Relaxed structures: KLuO2

Films of KLuO2 with (11-20) faces were cut to different thicknesses. Each has the bulk's composition, and bare surfaces. Indices refer to the conventional cell of the ordered crystal (R-3m). The in-plane lattice was held at the bulk's, and all atoms relaxed.

KLuO2 (R-3m), relaxed in HSE06:
{"group": "R-3m", "cell": {"a": 3.387, "c": 18.57}, "sites": [["K", "3a", 0, 0, 0], ["Lu", "3b", 0, 0, 0.5], ["O", "6c", 0, 0, 0.2279]]}

KLuO2 (R-3m), relaxed in r2SCAN+D3(BJ)-ATM:
{"group": "R-3m", "cell": {"a": 3.363, "c": 18.463}, "sites": [["K", "3a", 0, 0, 0], ["Lu", "3b", 0, 0, 0.5], ["O", "6c", 0, 0, 0.2283]]}

The (11-20) surface of KLuO2 (R-3m), 5.0 Å film, relaxed in HSE06:
12
Lattice="6.4852 -0.0023 0 -1.7676 5.595 0 0 0 16.3578" pbc="T T F"
K -0.884 2.797 6.251
O 1.651 1.379 6.572
O 3.067 4.214 6.572
Lu 3.243 -0.001 6.665
K 0 0 8.179
O 4.078 1.26 8.179
Lu 2.359 2.796 8.179
O 0.64 4.333 8.179
Lu 3.243 -0.001 9.693
O 1.651 1.379 9.785
O 3.067 4.214 9.785
K -0.884 2.797 10.107

The (11-20) surface of KLuO2 (R-3m), 5.0 Å film, relaxed in PBEsol:
12
Lattice="6.4352 0 0 -1.7521 5.5457 0 0 0 16.3578" pbc="T T F"
K -0.876 2.773 6.265
O 1.627 1.374 6.588
O 3.056 4.171 6.588
Lu 3.218 0 6.674
K 0 0 8.179
O 4.053 1.246 8.179
Lu 2.342 2.773 8.179
O 0.63 4.3 8.179
Lu 3.218 0 9.684
O 1.627 1.374 9.77
O 3.056 4.171 9.77
K -0.876 2.773 10.093

The (11-20) surface of KLuO2 (R-3m), 5.0 Å film, relaxed in r2SCAN:
12
Lattice="6.4782 0.0053 0 -1.7592 5.5683 0 0 0 16.3578" pbc="T T F"
K -0.88 2.784 6.261
O 1.645 1.379 6.582
O 3.074 4.195 6.582
Lu 3.239 0.003 6.668
K 0 0 8.179
O 4.076 1.257 8.179
Lu 2.36 2.787 8.179
O 0.643 4.316 8.179
Lu 3.239 0.003 9.69
O 1.645 1.379 9.776
O 3.074 4.195 9.776
K -0.88 2.784 10.097

The (11-20) surface of KLuO2 (R-3m), 5.0 Å film, relaxed in r2SCAN+D3(BJ)-ATM:
12
Lattice="6.4534 0.0026 0 -1.7547 5.5541 0 0 0 16.3578" pbc="T T F"
K -0.877 2.777 6.264
O 1.633 1.376 6.581
O 3.066 4.181 6.581
Lu 3.227 0.001 6.667
K 0 0 8.179
O 4.063 1.253 8.179
Lu 2.349 2.778 8.179
O 0.636 4.304 8.179
Lu 3.227 0.001 9.691
O 1.633 1.376 9.777
O 3.066 4.181 9.777
K -0.877 2.777 10.093

The (11-20) surface of KLuO2 (R-3m), 6.7 Å film, relaxed in HSE06:
16
Lattice="6.4852 -0.0023 0 -1.7676 5.595 0 0 0 18.0367" pbc="T T F"
K -0.884 2.797 6.209
O 1.609 1.369 6.568
O 3.109 4.224 6.568
Lu 3.243 -0.001 6.76
Lu 2.359 2.796 7.963
O 4.052 1.31 8.135
O 0.665 4.283 8.135
K 0 0 8.153
O 1.549 1.485 9.901
K -0.884 2.797 9.884
O 3.168 4.107 9.901
Lu 3.243 -0.001 10.073
Lu 2.359 2.796 11.277
O 3.992 1.427 11.469
O 0.725 4.166 11.469
K 0 0 11.828

The (11-20) surface of KLuO2 (R-3m), 6.7 Å film, relaxed in PBEsol:
16
Lattice="6.4352 0 0 -1.7521 5.5457 0 0 0 18.0367" pbc="T T F"
K -0.876 2.773 6.235
O 1.585 1.36 6.596
O 3.098 4.186 6.596
Lu 3.218 0 6.774
Lu 2.342 2.773 7.98
O 4.03 1.294 8.147
O 0.653 4.252 8.147
K 0 0 8.166
O 1.529 1.479 9.89
K -0.876 2.773 9.87
O 3.154 4.067 9.89
Lu 3.218 0 10.056
Lu 2.342 2.773 11.263
O 3.974 1.413 11.44
O 0.709 4.133 11.44
K 0 0 11.801

The (11-20) surface of KLuO2 (R-3m), 6.7 Å film, relaxed in r2SCAN:
16
Lattice="6.4782 0.0053 0 -1.7592 5.5683 0 0 0 18.0367" pbc="T T F"
K -0.88 2.784 6.221
O 1.603 1.367 6.584
O 3.116 4.207 6.584
Lu 3.239 0.003 6.767
Lu 2.36 2.787 7.973
O 4.051 1.303 8.145
O 0.668 4.271 8.145
K 0 0 8.169
O 1.548 1.487 9.892
K -0.88 2.784 9.868
O 3.171 4.087 9.892
Lu 3.239 0.003 10.063
Lu 2.36 2.787 11.27
O 3.996 1.423 11.453
O 0.723 4.151 11.453
K 0 0 11.816

The (11-20) surface of KLuO2 (R-3m), 6.7 Å film, relaxed in r2SCAN+D3(BJ)-ATM:
16
Lattice="6.4534 0.0026 0 -1.7547 5.5541 0 0 0 18.0367" pbc="T T F"
K -0.877 2.777 6.229
O 1.59 1.363 6.585
O 3.108 4.193 6.585
Lu 3.227 0.001 6.764
Lu 2.349 2.778 7.978
O 4.038 1.297 8.146
O 0.661 4.26 8.146
K 0 0 8.176
O 1.538 1.483 9.891
K -0.877 2.777 9.861
O 3.161 4.074 9.891
Lu 3.227 0.001 10.059
Lu 2.349 2.778 11.272
O 3.986 1.416 11.451
O 0.713 4.14 11.451
K 0 0 11.808

The (11-20) surface of KLuO2 (R-3m), 8.4 Å film, relaxed in HSE06:
20
Lattice="6.4852 -0.0023 0 -1.7676 5.595 0 0 0 19.7156" pbc="T T F"
K -0.884 2.797 6.189
O 1.621 1.371 6.569
O 3.096 4.222 6.569
Lu 3.243 -0.001 6.701
K 0 0 8.113
O 4.069 1.272 8.14
Lu 2.359 2.796 8.073
O 0.649 4.321 8.14
Lu 3.243 -0.001 9.858
O 1.623 1.518 9.858
K -0.884 2.797 9.858
O 3.095 4.075 9.858
K 0 0 11.603
O 4.069 1.272 11.576
Lu 2.359 2.796 11.643
O 0.649 4.321 11.576
Lu 3.243 -0.001 13.015
O 1.621 1.371 13.146
O 3.096 4.222 13.146
K -0.884 2.797 13.526

The (11-20) surface of KLuO2 (R-3m), 8.4 Å film, relaxed in PBEsol:
20
Lattice="6.4352 0 0 -1.7521 5.5457 0 0 0 19.7156" pbc="T T F"
K -0.876 2.773 6.217
O 1.599 1.363 6.601
O 3.084 4.182 6.601
Lu 3.218 0 6.724
K 0 0 8.131
Lu 2.342 2.773 8.088
O 4.045 1.261 8.157
O 0.638 4.285 8.157
Lu 3.218 0 9.858
O 1.599 1.506 9.858
K -0.876 2.773 9.858
O 3.084 4.04 9.858
K 0 0 11.584
O 4.045 1.261 11.558
Lu 2.342 2.773 11.627
O 0.638 4.285 11.558
Lu 3.218 0 12.991
O 1.599 1.363 13.115
O 3.084 4.182 13.115
K -0.876 2.773 13.498

The (11-20) surface of KLuO2 (R-3m), 8.4 Å film, relaxed in r2SCAN:
20
Lattice="6.4782 0.0053 0 -1.7592 5.5683 0 0 0 19.7156" pbc="T T F"
K -0.88 2.784 6.206
O 1.616 1.369 6.587
O 3.103 4.204 6.587
Lu 3.239 0.003 6.712
K 0 0 8.132
O 4.067 1.27 8.15
Lu 2.36 2.787 8.08
O 0.652 4.304 8.15
Lu 3.239 0.003 9.858
O 1.617 1.514 9.858
K -0.88 2.784 9.858
O 3.102 4.059 9.858
K 0 0 11.584
O 4.067 1.27 11.566
Lu 2.36 2.787 11.635
O 0.652 4.304 11.566
Lu 3.239 0.003 13.004
O 1.616 1.369 13.129
O 3.103 4.204 13.129
K -0.88 2.784 13.51

The (11-20) surface of KLuO2 (R-3m), 8.4 Å film, relaxed in r2SCAN+D3(BJ)-ATM:
20
Lattice="6.4534 0.0026 0 -1.7547 5.5541 0 0 0 19.7156" pbc="T T F"
K -0.877 2.777 6.218
O 1.604 1.366 6.59
O 3.095 4.191 6.59
Lu 3.227 0.001 6.713
K 0 0 8.142
Lu 2.349 2.778 8.084
O 4.054 1.266 8.152
O 0.644 4.291 8.152
Lu 3.227 0.001 9.858
O 1.605 1.509 9.858
K -0.877 2.777 9.858
O 3.093 4.048 9.858
K 0 0 11.573
O 4.054 1.266 11.563
Lu 2.349 2.778 11.632
O 0.644 4.291 11.563
Lu 3.227 0.001 13.003
O 1.604 1.366 13.126
O 3.095 4.191 13.126
K -0.877 2.777 13.498

The (11-20) surface of KLuO2 (R-3m), 10.1 Å film, relaxed in HSE06:
24
Lattice="6.4852 -0.0023 0 -1.7676 5.595 0 0 0 21.3945" pbc="T T F"
K -0.884 2.797 6.166
O 1.617 1.37 6.556
O 3.101 4.223 6.556
Lu 3.243 -0.001 6.723
Lu 2.359 2.796 8.01
K 0 0 8.097
O 4.066 1.294 8.124
O 0.651 4.299 8.124
K -0.884 2.797 9.811
O 1.586 1.517 9.859
O 3.131 4.075 9.859
Lu 3.243 -0.001 9.956
Lu 2.359 2.796 11.438
O 4.015 1.278 11.536
O 0.703 4.315 11.536
K 0 0 11.584
O 1.535 1.501 13.27
K -0.884 2.797 13.298
O 3.182 4.091 13.27
Lu 3.243 -0.001 13.384
Lu 2.359 2.796 14.672
O 3.985 1.425 14.839
O 0.733 4.167 14.839
K 0 0 15.229

The (11-20) surface of KLuO2 (R-3m), 10.1 Å film, relaxed in PBEsol:
24
Lattice="6.4352 0 0 -1.7521 5.5457 0 0 0 21.3945" pbc="T T F"
K -0.876 2.773 6.206
O 1.593 1.362 6.597
O 3.09 4.183 6.597
Lu 3.218 0 6.753
Lu 2.342 2.773 8.036
K 0 0 8.126
O 4.042 1.281 8.149
O 0.641 4.264 8.149
K -0.876 2.773 9.817
O 1.564 1.503 9.869
O 3.12 4.043 9.869
Lu 3.218 0 9.961
Lu 2.342 2.773 11.433
O 3.996 1.27 11.526
O 0.687 4.276 11.526
K 0 0 11.578
O 1.517 1.491 13.246
O 3.166 4.054 13.246
K -0.876 2.773 13.269
Lu 3.218 0 13.358
Lu 2.342 2.773 14.642
O 3.966 1.41 14.797
O 0.717 4.135 14.797
K 0 0 15.189

The (11-20) surface of KLuO2 (R-3m), 10.1 Å film, relaxed in r2SCAN:
24
Lattice="6.4782 0.0053 0 -1.7592 5.5683 0 0 0 21.3945" pbc="T T F"
K -0.88 2.784 6.188
O 1.61 1.368 6.579
O 3.109 4.205 6.579
Lu 3.239 0.003 6.738
Lu 2.36 2.787 8.024
K 0 0 8.123
O 4.064 1.29 8.14
O 0.655 4.284 8.14
K -0.88 2.784 9.814
O 1.582 1.512 9.863
O 3.137 4.061 9.863
Lu 3.239 0.003 9.958
Lu 2.36 2.787 11.437
O 4.017 1.277 11.531
O 0.702 4.297 11.531
K 0 0 11.581
O 1.535 1.5 13.255
K -0.88 2.784 13.272
O 3.184 4.074 13.255
Lu 3.239 0.003 13.37
Lu 2.36 2.787 14.657
O 3.988 1.421 14.816
O 0.731 4.153 14.816
K 0 0 15.207

The (11-20) surface of KLuO2 (R-3m), 10.1 Å film, relaxed in r2SCAN+D3(BJ)-ATM:
24
Lattice="6.4534 0.0026 0 -1.7547 5.5541 0 0 0 21.3945" pbc="T T F"
K -0.877 2.777 6.203
O 1.598 1.365 6.584
O 3.1 4.192 6.584
Lu 3.227 0.001 6.739
Lu 2.349 2.778 8.031
K 0 0 8.137
O 4.051 1.285 8.144
O 0.648 4.272 8.144
K -0.877 2.777 9.818
O 1.57 1.507 9.865
O 3.128 4.05 9.865
Lu 3.227 0.001 9.956
Lu 2.349 2.778 11.438
O 4.006 1.273 11.53
O 0.693 4.284 11.53
K 0 0 11.576
O 1.525 1.495 13.25
K -0.877 2.777 13.258
O 3.174 4.062 13.25
Lu 3.227 0.001 13.363
Lu 2.349 2.778 14.655
O 3.978 1.415 14.811
O 0.721 4.142 14.811
K 0 0 15.192
